Crystal record: Mg3Mn2In (Fd-3m)

The starting structure is that of Mg3Ni2Ga (Fd-3m), with Ni replaced by Mn, and Ga replaced by In.

Method
VASP relaxed the atoms and the lattice in PBE, with PBE PAW potentials (Mg, Mn_pv, In_d), a 520 eV cutoff, Gaussian smearing of 0.1 eV and 4×4×4 k-points along the computed cell's own vectors. The spins are collinear and spin–orbit coupling is left out, so no moment has an orbital part. An atom's moment is the part within a sphere round it, so the atoms' moments needn't add up to the cell's. In a test, such moments on V to Ni lay typically 0.2 to 0.4 μB from measured ordered moments. In a test, a search of spin orders like the one below ended with antiparallel spins for three in four known antiferromagnets, and with parallel ones for seven in eight ferromagnets.

Computing times, on virtual CPUs of a shared Intel Xeon server
Method | k-points | Work | Runs | Total CPU time
PBE (VASP) | 4×4×4 | 1 cell of 24 atoms, relaxed | 4 | 1.7 h
A total includes any relaxation, mostly from another method's geometry, and further runs for band edges, spin states, other properties or references, whose cells and meshes can differ.

The PBE formation energy is against the pure elements, each relaxed by the same method, and has no fitted corrections. In a test on known compounds, such values lay typically 0.05 eV per atom from measured enthalpies, and over 0.18 in one case of ten.

Structure
The crystal is cubic (Fd-3m). Its 24-atom cell in fractional coordinates:
a, b, c = 8.808, 8.808, 8.808 Å; α, β, γ = 60°, 60°, 60°
Mg 0.4386 0.0614 0.0614
Mg 0.8114 0.1886 0.8114
Mg 0.0614 0.4386 0.4386
Mg 0.1886 0.8114 0.1886
Mg 0.0614 0.4386 0.0614
Mg 0.8114 0.8114 0.1886
Mg 0.4386 0.0614 0.4386
Mg 0.1886 0.1886 0.8114
Mg 0.8114 0.1886 0.1886
Mg 0.0614 0.0614 0.4386
Mg 0.1886 0.8114 0.8114
Mg 0.4386 0.4386 0.0614
Mn 0.832 0.832 0.832
Mn 0.7461 0.418 0.418
Mn 0.832 0.832 0.5039
Mn 0.418 0.7461 0.418
Mn 0.5039 0.832 0.832
Mn 0.418 0.418 0.418
Mn 0.832 0.5039 0.832
Mn 0.418 0.418 0.7461
In 0.625 0.625 0.625
In 0.125 0.625 0.625
In 0.625 0.625 0.125
In 0.625 0.125 0.625

Spin moments in μB, in the same order of atoms:
PBE: −0.02 −0.02 −0.02 −0.02 −0.02 −0.02 −0.02 −0.02 −0.02 −0.02 −0.02 −0.02 3.45 3.45 3.45 3.45 3.45 3.45 3.45 3.45 −0.11 −0.11 −0.11 −0.11

Results
Net spin moment of the 24-atom cell: PBE gives 27.50 μB
Formation energy: PBE gives 0.133 eV/atom
Volume: PBE gives 20.13 Å³ per atom

In PBE the state given has parallel spins, and no gap or one of under 0.1 eV. Its spins started with sizes of 4 μB on Mn. The crystal was first relaxed from a start with parallel spins, and two other patterns of signs were then tried at that geometry. The first state is the one given. The nearest other had antiparallel spins that cancel, and lay 95 meV per atom of Mn above it. An order that wasn't tried may lie lower. The relaxation kept the symmetry of the atoms and their starting spins. Any distortions of under 0.02 Å were then averaged out.

As the formation energy is positive, the crystal is unstable against its elements in this method.